Relaxed structures: Ga2Al3As4Sb

In Ga2Al3As4Sb, one Ga atom in 6 (next to 1 As and 3 Sb) was replaced by Si, Zn or Sn. All runs used one cell of 30 atoms, in which the atoms and the lattice relaxed.

Ga2Al3As4Sb (Cm), relaxed in PBEsol (VASP):
{"group": "Cm", "cell": {"a": 7.063, "b": 4.08, "c": 16.794, "beta": 98.05}, "sites": [["Al", "2a", 0.0998, 0.5, 0.7999], ["Al", "2a", 0.2015, 0, 0.6042], ["Al", "2a", 0.4987, 0.5, 0.9952], ["As", "2a", 0.0478, 0, 0.1432], ["As", "2a", 0.1496, 0.5, 0.948], ["As", "2a", 0.2505, 0, 0.7524], ["As", "2a", 0.3525, 0.5, 0.5573], ["Ga", "2a", 0.3033, 0.5, 0.4101], ["Ga", "2a", 0.3969, 0, 0.1905], ["Sb", "2a", 0.4495, 0, 0.3491]]}

Si substituting for Ga (next to 1 As and 3 Sb) in Ga2Al3As4Sb (Cm), 1 in 6, relaxed in PBEsol (VASP):
30
Lattice="0.0184 7.0463 -0.0058 6.1114 -3.5072 -0.0058 -2.0194 -1.1659 -16.626" pbc="T T T"
As 2.064 -1.154 -14.257
As 0.045 2.361 -14.255
As 4.117 2.387 -14.261
Ga 4.113 -2.296 -13.499
Ga 2.099 1.192 -13.499
Ga 0.035 4.711 -13.506
Sb 4.079 -2.309 -10.828
Sb 2.071 1.169 -10.828
Sb 0.003 4.692 -10.831
Ga 0.01 0.01 -9.755
Si 4.099 0.021 -9.797
Ga 2.063 3.533 -9.761
As 4.073 0.007 -7.386
As -0.004 0 -7.327
As 2.047 3.525 -7.333
Al 2.029 -1.174 -6.564
Al 0.016 2.35 -6.568
Al 4.092 2.367 -6.574
As 2.044 -1.165 -4.114
As 0.002 2.352 -4.12
As 4.087 2.354 -4.125
Al 4.082 -2.338 -3.341
Al 2.047 1.186 -3.341
Al 0.02 4.702 -3.345
As 4.074 -2.34 -0.876
As 2.041 1.18 -0.876
As 0.011 4.697 -0.877
Al 0.006 0.002 -0.096
Al 4.085 0.013 -0.105
Al 2.054 3.532 -0.102

Zn substituting for Ga (next to 1 As and 3 Sb) in Ga2Al3As4Sb (Cm), 1 in 6, relaxed in PBEsol (VASP):
30
Lattice="-0.0021 7.0193 -0.0001 6.0778 -3.5114 -0.0001 -2.0247 -1.169 -16.7416" pbc="T T T"
As 2.029 -1.168 -14.365
As -0.006 2.342 -14.37
As 4.05 2.333 -14.37
Ga 4.052 -2.351 -13.558
Ga 2.017 1.174 -13.558
Ga 0.004 4.683 -13.558
Sb 4.052 -2.272 -10.922
Sb 2.085 1.135 -10.922
Sb -0.061 4.645 -10.922
Ga -0.001 -0.001 -9.875
Ga 2.023 3.509 -9.875
Zn 4.05 -0.002 -9.735
As 0.001 0.001 -7.426
As 4.053 0 -7.361
As 2.026 3.51 -7.426
Al 2.031 -1.167 -6.611
Al -0.004 2.343 -6.611
Al 4.051 2.334 -6.611
As 2.02 -1.174 -4.145
As 0.011 2.336 -4.145
As 4.053 2.351 -4.145
Al 4.054 -2.334 -3.346
Al 2.033 1.168 -3.346
Al -0.004 4.678 -3.347
As 4.051 -2.339 -0.882
As 2.027 1.167 -0.882
As -0.005 4.678 -0.883
Al -0.001 -0.001 -0.09
Al 4.05 -0.002 -0.083
Al 2.023 3.508 -0.09

Sn substituting for Ga (next to 1 As and 3 Sb) in Ga2Al3As4Sb (Cm), 1 in 6, relaxed in PBEsol (VASP):
30
Lattice="0.0195 7.0842 -0.0044 6.1448 -3.5252 -0.0044 -2.0368 -1.1759 -16.7646" pbc="T T T"
As 2.082 -1.155 -14.404
As 0.026 2.378 -14.417
As 4.134 2.381 -14.422
Ga 4.132 -2.337 -13.665
Ga 2.084 1.21 -13.665
Ga 0.047 4.742 -13.674
Sb 4.099 -2.483 -11.001
Sb 1.941 1.255 -11.001
Sb 0.14 4.796 -11.003
Sn 4.118 0.02 -9.864
Ga 0.008 0.009 -9.831
Ga 2.073 3.55 -9.836
As -0.006 -0.003 -7.385
As 2.055 3.544 -7.39
As 4.095 0.007 -7.222
Al 2.018 -1.193 -6.562
Al 0.036 2.346 -6.563
Al 4.111 2.406 -6.567
As 2.042 -1.178 -4.11
As 0.017 2.353 -4.114
As 4.108 2.386 -4.119
Al 0.012 4.722 -3.36
Al 4.105 -2.339 -3.342
Al 2.068 1.188 -3.342
As 4.094 -2.349 -0.875
As 2.055 1.183 -0.875
As 0.005 4.718 -0.896
Al 0.005 -0.006 -0.124
Al 4.111 0.016 -0.115
Al 2.058 3.555 -0.128
